Relaxed structures: Ca2Au8Sn

One point defect at a time was put into Ca2Au8Sn: Ca vacancy; Au vacancy (next to 4 Au and 2 Sn); Ca interstitial. The perfect cell has 33 atoms. Its lattice was held, and the atoms relaxed.

Ca2Au8Sn (P-1), relaxed in PBEsol:
{"group": "P-1", "cell": {"a": 4.977, "b": 5.663, "c": 8.435, "alpha": 70.38, "beta": 79.15, "gamma": 90.0}, "sites": [["Au", "2i", 0.0027, 0.7411, 0], ["Au", "2i", 0.1132, 0.421, 0.6482], ["Au", "2i", 0.1141, 0.9302, 0.6481], ["Au", "2i", 0.3899, 0.8191, 0.3626], ["Ca", "2i", 0.4238, 0.3817, 0.2373], ["Sn", "1d", 0.5, 0, 0]]}

A neutral Ca vacancy in Ca2Au8Sn (P-1), 33-atom cell, relaxed in PBEsol:
32
Lattice="0.949 -5.6634 -4.8858 -7.9452 2.8317 0.0749 1.898 5.6634 -9.7717" pbc="T T T"
Au -0.38 0.081 -12.74
Sn 2.308 0.079 -12.185
Au -2.819 2.857 -11.647
Au -0.738 1.476 -10.368
Au -0.78 -1.321 -10.305
Au -0.755 4.257 -10.331
Au -6.023 1.369 -9.713
Au -6.029 4.322 -9.632
Au -6.06 7.056 -9.605
Au -3.317 1.451 -9.178
Au -3.314 4.237 -9.184
Au -3.358 7.108 -9.191
Au -1.345 -0.004 -7.826
Ca -0.455 -2.854 -7.69
Ca -0.44 2.86 -7.687
Sn -6.519 2.832 -7.255
Ca -4.7 -0.015 -6.916
Ca -4.688 5.671 -6.907
Au -3.716 2.822 -6.739
Au -1.721 -4.271 -5.368
Au -1.731 1.347 -5.407
Au -1.717 -1.461 -5.323
Au 0.965 -4.223 -4.965
Au -6.967 1.342 -4.863
Au -6.989 4.29 -4.787
Au -4.312 -1.444 -4.294
Au -4.289 1.415 -4.26
Au -4.289 4.2 -4.286
Au -2.292 -0.067 -2.936
Sn 0.413 -0.083 -2.48
Ca -5.827 0.001 -2.053
Au -4.693 2.809 -1.848

A neutral Au vacancy (next to 4 Au and 2 Sn) in Ca2Au8Sn (P-1), 33-atom cell, relaxed in PBEsol:
32
Lattice="0.949 -5.6634 -4.8858 -7.9452 2.8317 0.0749 1.898 5.6634 -9.7717" pbc="T T T"
Au -0.321 0.071 -12.727
Ca 0.573 2.913 -12.463
Sn -5.522 2.93 -12.173
Au -2.696 2.864 -11.682
Au -0.799 -1.361 -10.322
Au -0.788 1.417 -10.283
Au -0.759 4.421 -10.317
Au 1.897 -1.307 -9.778
Au -5.994 7.045 -9.738
Au -6.034 4.318 -9.605
Au -3.255 7.091 -9.16
Au -3.365 1.476 -9.148
Au -3.301 4.219 -9.135
Ca -0.379 -2.849 -7.756
Au -1.323 0.019 -7.842
Ca -0.375 2.873 -7.693
Sn 1.379 -0.086 -7.103
Ca -4.712 5.709 -6.916
Ca -4.559 -0.007 -6.794
Au -3.79 2.883 -6.728
Au -3.62 -2.787 -6.614
Au -1.598 -1.338 -5.363
Au -1.829 1.398 -5.427
Au -1.41 -4.167 -5.345
Au 0.913 1.636 -4.914
Au -6.992 0.498 -4.77
Au -5.524 -1.818 -4.553
Au -4.448 1.574 -4.252
Au -4.331 4.313 -4.27
Au -2.416 0.049 -3.005
Sn -7.247 2.696 -2.715
Ca -5.468 -0.018 -1.985

A neutral Ca interstitial in Ca2Au8Sn (P-1), 33-atom cell, relaxed in PBEsol:
34
Lattice="0.949 -5.6634 -4.8858 -7.9452 2.8317 0.0749 1.898 5.6634 -9.7717" pbc="T T T"
Ca -1.366 2.387 -13.388
Ca 1.988 2.644 -12.173
Au -3.981 3.204 -12.19
Sn 1.309 -0.449 -11.593
Au -1.259 0.717 -10.719
Au -1.561 3.457 -10.717
Au -4.627 7.121 -9.962
Au -4.101 4.489 -9.703
Au 1.128 1.62 -9.581
Au -3.612 1.852 -9.564
Au -3.218 -0.831 -9.443
Au 0.686 4.25 -9.369
Au 1.664 -0.921 -8.836
Au -1.879 5.205 -8.356
Ca -1.067 2.33 -7.861
Au -1.103 -0.516 -7.698
Ca -0.033 -3.201 -7.404
Ca -5.134 5.903 -7.248
Ca -4.329 0.437 -6.992
Au -3.739 3.343 -7.042
Au -3.091 -2.289 -6.664
Sn -6.597 2.955 -6.333
Au -1.544 3.679 -5.271
Au -1.344 0.878 -5.212
Au -6.038 -1.59 -5.02
Au -0.9 -4.527 -4.923
Au -0.99 -1.807 -4.903
Au -6.888 5.072 -4.757
Au -6.164 1.01 -4.504
Au -3.553 -0.559 -4.429
Au -3.675 2.2 -4.316
Sn -6.659 3.017 -2.744
Au -1.551 -0.572 -2.36
Ca -4.326 0.462 -1.836
